Crystal record: Ba2HfSe4 (P21/m)

The starting structure is a calculated one from the Alexandria database (agm003447377).

Method
Our DFT code relaxed the cell in r2SCAN, with our DFT code's soft PAW datasets, plane waves to 500 eV, Gaussian smearing of 0.02 eV. A copy was also relaxed with PBEsol (our DFT code), the machine-learned potential MACE-MPA-0 and LDA (GPAW).

Computing times, on virtual CPUs of a shared AMD EPYC server
Method | k-points | One run
r2SCAN (our DFT code) | 4×4×3 | 83 s on 2 CPUs
r2SCAN (VASP) | 4×4×3 | not given
PBEsol (our DFT code) | 4×4×3 | 77 s on 1 CPU
LDA (GPAW) | 4×4×3 | not given
rMGGAC (VASP) | 4×4×3 | not given
r2SCAN+rVV10 (our DFT code) | 4×4×3 | 62 s on 2 CPUs
HSE06 (our DFT code) | 2×2×2 | 76 s on 2 CPUs
MACE-MPA-0 | n/a | under 1 s on 1 CPU
One run is the wall time to compute the 14-atom cell from scratch, at fixed geometry with those k-points, plus any analysis of its bands, orbitals and charges, which differs between methods. Semilocal runs correct the energies, forces and stresses of HSE06 (our DFT code) for a coarse k-mesh, and a single run's time leaves them out.

Structure
data_Ba2HfSe4
_symmetry_space_group_name_H-M 'P21/m'
_symmetry_Int_Tables_number 11
_cell_length_a 7.46
_cell_length_b 7.299
_cell_length_c 9.194
_cell_angle_alpha 90
_cell_angle_beta 108.63
_cell_angle_gamma 90
loop_
_atom_site_label
_atom_site_fract_x
_atom_site_fract_y
_atom_site_fract_z
Se1 0.4295 0.25 0.6279
Se2 0.4067 0.25 0.0793
Se3 0.0003 0.0087 0.2641
Ba1 0.212 0.75 0.0487
Ba2 0.7275 0.25 0.4316
Hf1 0.229 0.25 0.7994

Ba has 6 Se at 3.28 to 3.46 Å; Hf has 4 Se at 2.49 to 2.50 Å.

Stability
At 0 K, PBEsol finds almost no stiffness against one strain.

Properties
Property | Method and value
Formation energy (eV/atom) | r2SCAN gives −2.006, PBEsol gives −1.705, MACE-MPA-0 gives −1.734, LDA gives −1.704